Relaxed structures: InGa2Sb3

Films of InGa2Sb3 with (010) faces were cut to different thicknesses. Each has the bulk's composition, and bare surfaces. Indices refer to the conventional cell of the ordered crystal (Imm2). On the cubic axes of the simpler crystal in which Ga and In aren't told apart, (010) is of the type {110}. The in-plane lattice was held at the bulk's, and all atoms relaxed.

The (010) surface of InGa2Sb3 (Imm2), 6.7 Å film, relaxed in PBE (VASP):
6
Lattice="4.4923 0 0 0 6.3569 0 0 0 17.6815" pbc="T T F"
Sb 2.246 4.814 6.251
Ga 0 6.093 7.013
Sb 0 1.707 8.841
In 2.246 3.494 8.841
Ga 0 6.093 10.668
Sb 2.246 4.814 11.43

The (010) surface of InGa2Sb3 (Imm2), 13.5 Å film, relaxed in PBE (VASP):
12
Lattice="4.4923 0 0 0 6.3569 0 0 0 24.4192" pbc="T T F"
Sb 2.246 4.763 6.213
Ga 0 5.975 7.084
In 2.246 3.315 8.71
Sb 0 1.575 8.903
Sb 2.246 4.929 11.113
Ga 0 0.102 11.178
Ga 2.246 3.281 13.241
Sb 0 1.75 13.306
Sb 2.246 4.753 15.516
In 0 0.137 15.71
Ga 2.246 2.797 17.336
Sb 0 1.585 18.207

The (010) surface of InGa2Sb3 (Imm2), 20.2 Å film, relaxed in PBE (VASP):
18
Lattice="4.4923 0 0 0 6.3569 0 0 0 31.157" pbc="T T F"
Sb 2.246 4.715 6.225
Ga 0 5.94 7.07
In 2.246 3.287 8.737
Sb 0 1.543 8.881
Ga 0 0.066 11.144
Sb 2.246 4.894 11.145
Sb 0 1.733 13.252
Ga 2.246 3.253 13.292
In 0 0.068 15.578
Sb 2.246 4.693 15.578
Sb 0 1.733 17.905
Ga 2.246 3.253 17.865
Ga 0 0.066 20.013
Sb 2.246 4.894 20.012
Sb 0 1.543 22.276
In 2.246 3.287 22.42
Ga 0 5.94 24.087
Sb 2.246 4.715 24.932
